Relaxed structures: YPd2Sb2

Films of YPd2Sb2 with (100) faces were cut to different thicknesses. Each has the bulk's composition, and bare surfaces. Indices refer to the conventional cell of the ordered crystal (P4/nmm). The in-plane lattice was held at the bulk's, and all atoms relaxed.

YPd2Sb2 (P4/nmm), relaxed in PBE (VASP):
{"group": "P4/nmm", "origin": 2, "cell": {"a": 4.467, "c": 11.283}, "sites": [["Pd", "2a", 0.25, 0.75, 0], ["Pd", "2c", 0.25, 0.25, 0.6403], ["Sb", "2b", 0.25, 0.75, 0.5], ["Sb", "2c", 0.25, 0.25, 0.8679], ["Y", "2c", 0.25, 0.25, 0.2184]]}

The (100) surface of YPd2Sb2 (P4/nmm), 4.5 Å film, relaxed in PBE (VASP):
10
Lattice="4.4671 0 0 0 11.2829 0 0 0 15.2258" pbc="T T F"
Sb 2.234 1.24 5.999
Sb 0 5.368 6.515
Pd 0 11.154 6.71
Y 2.234 9.009 7.095
Pd 2.234 3.73 7.174
Y 0 2.274 8.131
Pd 0 7.553 8.052
Pd 2.234 0.129 8.516
Sb 2.234 5.915 8.711
Sb 0 10.043 9.226

The (100) surface of YPd2Sb2 (P4/nmm), 6.7 Å film, relaxed in PBE (VASP):
15
Lattice="4.4671 0 0 0 11.2829 0 0 0 17.4516" pbc="T T F"
Sb 0 5.918 5.951
Pd 2.234 4.444 6.334
Y 2.234 7.976 6.868
Sb 2.234 1.774 6.999
Pd 0 0.472 7.327
Y 0 3.252 8.726
Sb 2.234 5.402 8.726
Pd 0 6.665 8.726
Sb 0 9.337 8.726
Pd 2.234 10.635 8.726
Pd 0 0.472 10.125
Sb 2.234 1.774 10.453
Y 2.234 7.976 10.584
Pd 2.234 4.444 11.118
Sb 0 5.918 11.501

The (100) surface of YPd2Sb2 (P4/nmm), 8.9 Å film, relaxed in PBE (VASP):
20
Lattice="4.4671 0 0 0 11.2829 0 0 0 19.6775" pbc="T T F"
Sb 2.234 0.565 6.001
Sb 0 4.789 6.343
Pd 2.234 3.222 6.806
Pd 0 10.565 6.831
Y 2.234 8.525 7.069
Y 0 1.807 8.093
Pd 0 6.907 8.053
Sb 2.234 5.313 8.529
Pd 2.234 10.865 8.736
Sb 0 9.344 9.253
Sb 2.234 1.939 10.425
Pd 0 0.418 10.941
Sb 0 5.969 11.149
Pd 2.234 4.376 11.625
Y 2.234 9.476 11.584
Y 0 2.757 12.608
Pd 2.234 0.718 12.846
Pd 0 8.061 12.871
Sb 2.234 6.494 13.335
Sb 0 10.718 13.677
